Relaxed structures: BaCu3S3

One point defect at a time was put into BaCu3S3: S vacancy; Cu-on-S antisite; S interstitial. The perfect cell has 28 atoms. Its lattice was held, and the atoms relaxed.

BaCu3S3 (Pm-3n), relaxed in r2SCAN (VASP):
{"group": "Pm-3n", "cell": {"a": 6.467}, "sites": [["Ba", "2a", 0, 0, 0], ["Cu", "6c", 0, 0.5, 0.25], ["S", "6d", 0, 0.25, 0.5]]}

BaCu3S3 (Pm-3n), relaxed in PBEsol (GPAW):
{"group": "Pm-3n", "cell": {"a": 6.424}, "sites": [["Ba", "2a", 0, 0, 0], ["Cu", "6c", 0, 0.5, 0.25], ["S", "6d", 0, 0.25, 0.5]]}

A neutral S vacancy in BaCu3S3 (Pm-3n), 28-atom cell, relaxed in r2SCAN (VASP):
{"group": "I-42m", "cell": {"a": 9.145, "c": 12.933}, "sites": [["Ba", "8i", 0.2378, 0.2378, 0.862], ["Cu", "4c", 0, 0.5, 0], ["Cu", "4d", 0, 0.5, 0.25], ["Cu", "8i", 0.0949, 0.0949, 0.5851], ["Cu", "8i", 0.1316, 0.1316, 0.1275], ["S", "2a", 0, 0, 0], ["S", "4e", 0, 0, 0.2532], ["S", "16j", 0.1138, 0.3573, 0.6221]]}

A neutral S vacancy in BaCu3S3 (Pm-3n), 28-atom cell, relaxed in PBEsol (GPAW):
{"group": "I-42m", "cell": {"a": 9.085, "c": 12.848}, "sites": [["Ba", "8i", 0.2388, 0.2388, 0.8626], ["Cu", "4c", 0, 0.5, 0], ["Cu", "4d", 0, 0.5, 0.25], ["Cu", "8i", 0.0954, 0.0954, 0.5853], ["Cu", "8i", 0.1315, 0.1315, 0.1275], ["S", "2a", 0, 0, 0], ["S", "4e", 0, 0, 0.2526], ["S", "16j", 0.1131, 0.3552, 0.622]]}

A neutral Cu-on-S antisite in BaCu3S3 (Pm-3n), 28-atom cell, relaxed in r2SCAN (VASP):
{"group": "I-42m", "cell": {"a": 9.145, "c": 12.933}, "sites": [["Ba", "8i", 0.2463, 0.2463, 0.8791], ["Cu", "2b", 0, 0, 0.5], ["Cu", "4c", 0, 0.5, 0], ["Cu", "4d", 0, 0.5, 0.25], ["Cu", "8i", 0.1238, 0.1238, 0.6344], ["Cu", "8i", 0.1282, 0.1282, 0.1247], ["S", "2a", 0, 0, 0], ["S", "4e", 0, 0, 0.2477], ["S", "16j", 0.1211, 0.371, 0.624]]}

A neutral Cu-on-S antisite in BaCu3S3 (Pm-3n), 28-atom cell, relaxed in PBEsol (GPAW):
{"group": "I-42m", "cell": {"a": 9.085, "c": 12.848}, "sites": [["Ba", "8i", 0.2477, 0.2477, 0.8795], ["Cu", "2b", 0, 0, 0.5], ["Cu", "4c", 0, 0.5, 0], ["Cu", "4d", 0, 0.5, 0.25], ["Cu", "8i", 0.1223, 0.1223, 0.6362], ["Cu", "8i", 0.1294, 0.1294, 0.1232], ["S", "2a", 0, 0, 0], ["S", "4e", 0, 0, 0.244], ["S", "16j", 0.1197, 0.3696, 0.624]]}

A neutral S interstitial in BaCu3S3 (Pm-3n), 28-atom cell, relaxed in r2SCAN (VASP):
{"group": "I222", "cell": {"a": 9.145, "b": 9.145, "c": 12.933}, "sites": [["Ba", "8k", 0.2487, 0.2369, 0.8773], ["Cu", "2b", 0, 0.5, 0.5], ["Cu", "2d", 0, 0.5, 0], ["Cu", "4j", 0, 0.5, 0.2578], ["Cu", "8k", 0.1188, 0.1187, 0.128], ["Cu", "8k", 0.1521, 0.1335, 0.6431], ["S", "2a", 0, 0, 0], ["S", "4f", 0.1131, 0, 0.5], ["S", "4i", 0, 0, 0.2579], ["S", "8k", 0.098, 0.3625, 0.1316], ["S", "8k", 0.1334, 0.379, 0.6224]]}

A neutral S interstitial in BaCu3S3 (Pm-3n), 28-atom cell, relaxed in PBEsol (GPAW):
{"group": "I222", "cell": {"a": 9.085, "b": 9.085, "c": 12.848}, "sites": [["Ba", "8k", 0.2483, 0.236, 0.878], ["Cu", "2b", 0, 0.5, 0.5], ["Cu", "2d", 0, 0.5, 0], ["Cu", "4j", 0, 0.5, 0.2587], ["Cu", "8k", 0.1183, 0.1187, 0.1283], ["Cu", "8k", 0.1522, 0.1336, 0.6435], ["S", "2a", 0, 0, 0], ["S", "4f", 0.1148, 0, 0.5], ["S", "4i", 0, 0, 0.2584], ["S", "8k", 0.0977, 0.3632, 0.1316], ["S", "8k", 0.1339, 0.379, 0.6219]]}
